Relaxed structures from a DFT study of In2O3 (Ia-3) with W on 3.12% of the In sites (9.5×10²⁰ cm⁻³); periodic array of neutral dopants, site beside 6 O, at the undoped r2SCAN lattice

They can include metastable forms, forms that only their symmetry keeps from distorting, and reference structures, such as a clean host or a free molecule. Many lattices were held, and may come from another functional.

A doped cell (31 In, 48 O and 1 W atoms, net moment 1.6 μB), relaxed in r2SCAN on the undoped crystal's lattice:
80
Lattice="10.1568 0 0 0 10.1568 0 0 0 10.1568" pbc="T T T"
W 0 0 0
In 5.078 0 0
In 7.601 2.211 0.008
In 2.54 2.88 0.019
In 0 5.078 0
In 5.078 5.078 0
O 8.816 8.895 0.864
O 3.668 1.343 0.96
O 6.509 3.751 0.977
O 1.42 6.453 0.977
O 9.293 1.34 1.261
O 0.96 3.668 1.343
O 6.047 6.526 1.331
O 4.062 8.742 1.346
O 1.261 9.293 1.34
O 6.453 0.977 1.42
O 3.735 4.112 1.428
O 8.81 6.095 1.414
In 5.081 2.553 2.206
In 0.008 7.601 2.211
In 2.88 0.019 2.54
In 7.275 5.097 2.542
In 2.206 5.081 2.553
In 7.946 10.149 2.556
In 0.019 2.54 2.88
In 5.06 7.614 2.882
O 8.826 4.11 3.631
O 6.406 9.179 3.648
O 1.343 0.96 3.668
O 4.112 1.428 3.735
O 6.053 3.66 3.737
O 3.737 6.053 3.66
O 9.18 8.737 3.703
O 0.977 6.509 3.751
O 8.742 1.346 4.062
O 1.428 3.735 4.112
O 6.497 6.42 4.104
O 3.631 8.826 4.11
In 0 0 5.078
In 5.078 0 5.078
In 2.553 2.206 5.081
In 7.614 2.882 5.06
In 0 5.078 5.078
In 5.078 5.078 5.078
In 2.542 7.275 5.097
In 7.604 7.951 5.076
O 6.526 1.331 6.047
O 8.728 6.422 6.045
O 3.66 3.737 6.053
O 1.414 8.81 6.095
O 9.179 3.648 6.406
O 4.104 6.497 6.42
O 6.045 8.728 6.422
O 3.751 0.977 6.509
O 0.977 1.42 6.453
O 6.42 4.104 6.497
O 1.331 6.047 6.526
O 8.813 9.197 6.488
In 5.097 2.542 7.275
In 10.138 7.617 7.277
In 2.211 0.008 7.601
In 2.882 5.06 7.614
In 7.951 5.076 7.604
In 7.277 10.138 7.617
In 10.149 2.556 7.946
In 5.076 7.604 7.951
O 1.346 4.062 8.742
O 6.422 6.045 8.728
O 3.703 9.18 8.737
O 8.895 0.864 8.816
O 6.095 1.414 8.81
O 4.11 3.631 8.826
O 9.197 6.488 8.813
O 0.864 8.816 8.895
O 8.737 3.703 9.18
O 3.648 6.406 9.179
O 6.488 8.813 9.197
O 1.34 1.261 9.293
In 7.617 7.277 10.138
In 2.556 7.946 10.149

A doped cell (31 In, 48 O and 1 W atoms), relaxed in r2SCAN on the undoped crystal's lattice:
80
Lattice="10.1568 0 0 0 10.1568 0 0 0 10.1568" pbc="T T T"
W 0 0 0
In 5.078 0 0
In 7.595 2.219 0.008
In 2.541 2.881 0.025
In 0 5.078 0
In 5.078 5.078 0
O 8.825 8.914 0.835
O 3.671 1.345 0.959
O 6.509 3.756 0.979
O 1.419 6.459 0.979
O 9.321 1.331 1.242
O 0.959 3.671 1.345
O 6.046 6.532 1.327
O 4.051 8.746 1.349
O 1.242 9.321 1.331
O 6.459 0.979 1.419
O 3.735 4.113 1.43
O 8.808 6.106 1.411
In 5.082 2.556 2.209
In 0.008 7.595 2.219
In 2.881 0.025 2.541
In 7.276 5.102 2.543
In 2.209 5.082 2.556
In 7.938 10.149 2.562
In 0.025 2.541 2.881
In 5.055 7.614 2.88
O 8.829 4.111 3.625
O 6.401 9.178 3.648
O 1.345 0.959 3.671
O 4.113 1.43 3.735
O 6.055 3.662 3.737
O 3.737 6.055 3.662
O 9.178 8.738 3.698
O 0.979 6.509 3.756
O 8.746 1.349 4.051
O 1.43 3.735 4.113
O 6.495 6.42 4.102
O 3.625 8.829 4.111
In 0 0 5.078
In 5.078 0 5.078
In 2.556 2.209 5.082
In 7.614 2.88 5.055
In 0 5.078 5.078
In 5.078 5.078 5.078
In 2.543 7.276 5.102
In 7.601 7.948 5.075
O 6.532 1.327 6.046
O 8.726 6.422 6.044
O 3.662 3.737 6.055
O 1.411 8.808 6.106
O 9.178 3.648 6.401
O 4.102 6.495 6.42
O 6.044 8.726 6.422
O 3.756 0.979 6.509
O 0.979 1.419 6.459
O 6.42 4.102 6.495
O 1.327 6.046 6.532
O 8.812 9.198 6.486
In 5.102 2.543 7.276
In 10.131 7.615 7.276
In 2.219 0.008 7.595
In 2.88 5.055 7.614
In 7.948 5.075 7.601
In 7.276 10.131 7.615
In 10.149 2.562 7.938
In 5.075 7.601 7.948
O 1.349 4.051 8.746
O 6.422 6.044 8.726
O 3.698 9.178 8.738
O 8.914 0.835 8.825
O 6.106 1.411 8.808
O 4.111 3.625 8.829
O 9.198 6.486 8.812
O 0.835 8.825 8.914
O 8.738 3.698 9.178
O 3.648 6.401 9.178
O 6.486 8.812 9.198
O 1.331 1.242 9.321
In 7.615 7.276 10.131
In 2.562 7.938 10.149

A doped cell (31 In, 48 O and 1 W atoms, net moment 1.9 μB), relaxed in r2SCAN on the undoped crystal's lattice:
80
Lattice="10.1568 0 0 0 10.1568 0 0 0 10.1568" pbc="T T T"
In 0.001 0.017 0.007
In 2.537 2.873 0.004
In 0.014 5.091 0.004
In 5.075 5.068 0.011
In 7.623 7.285 0.016
In 2.547 7.961 0.005
In 5.072 10.15 0.004
O 3.652 1.338 0.97
O 6.517 3.738 0.971
O 1.435 6.421 0.968
O 8.735 8.829 0.971
O 9.171 1.453 1.322
O 0.96 3.657 1.331
O 6.054 6.495 1.323
O 4.11 8.729 1.339
O 6.413 0.968 1.421
O 3.74 4.101 1.429
O 8.826 6.053 1.416
O 1.338 9.191 1.427
In 5.08 2.535 2.204
In 0.007 7.626 2.202
In 2.881 0 2.539
In 7.95 0 2.539
In 2.202 5.078 2.539
In 7.29 5.078 2.54
In 0.007 2.531 2.876
In 5.08 7.621 2.875
O 3.74 6.056 3.65
O 1.338 0.966 3.652
O 4.11 1.428 3.74
O 8.826 4.103 3.663
O 0.961 6.5 3.747
O 6.414 9.188 3.657
O 6.054 3.661 3.756
O 9.171 8.705 3.756
O 8.736 1.327 4.107
O 1.435 3.735 4.111
O 6.518 6.419 4.108
O 3.652 8.819 4.108
In 5.073 0.006 5.075
In 2.547 2.195 5.074
In 7.624 2.871 5.063
In 0.015 5.066 5.074
In 5.075 5.089 5.067
In 2.538 7.284 5.074
In 7.598 7.957 5.089
In 0.002 10.14 5.071
O 6.495 1.368 6.06
O 3.692 3.737 6.051
O 1.419 8.813 6.059
O 8.627 6.302 6.168
O 0.954 1.432 6.4
O 4.107 6.498 6.419
O 6.043 8.744 6.419
O 3.728 0.97 6.503
O 9.139 3.719 6.465
O 1.321 6.053 6.506
O 8.812 9.139 6.512
O 6.489 4.17 6.559
In 5.066 2.526 7.287
In 0.011 7.616 7.301
In 2.191 0 7.617
In 7.278 0 7.618
In 2.881 5.078 7.618
W 7.938 5.079 7.617
In 0.011 2.542 7.934
In 5.066 7.631 7.949
O 8.811 1.02 8.724
O 1.32 4.104 8.73
O 6.488 5.988 8.676
O 3.728 9.186 8.732
O 6.043 1.413 8.817
O 4.106 3.658 8.817
O 9.139 6.438 8.77
O 0.954 8.725 8.835
O 8.624 3.857 9.066
O 1.418 1.343 9.176
O 3.691 6.419 9.184
O 6.496 8.79 9.175
In 7.598 2.201 10.146
